Relaxed structures: Sr2MnMoO6

In Sr2MnMoO6, every Sr atom was replaced by Ca, Ba or Pb. Each began in the structure of Sr2MnMoO6, and the atoms and the lattice relaxed within its symmetry.

Ba2MnMoO6 (Fm-3m), spin-polarized, relaxed in PBEsol (VASP):
{"group": "Fm-3m", "cell": {"a": 8.004}, "sites": [["Ba", "8c", 0.25, 0.25, 0.25], ["Mn", "4a", 0, 0, 0], ["Mo", "4b", 0, 0, 0.5], ["O", "24e", 0, 0, 0.2562]]}

Ba2MnMoO6 (I4/m), held on the lattice of Sr2MnMoO6, spin-polarized, relaxed in PBEsol (VASP) (doubtful):
{"group": "I4/m", "cell": {"a": 5.469, "c": 7.757}, "sites": [["Ba", "4d", 0, 0.5, 0.25], ["Mn", "2a", 0, 0, 0], ["Mo", "2b", 0, 0, 0.5], ["O", "4e", 0, 0, 0.2477], ["O", "8h", 0.2474, 0.7524, 0]]}
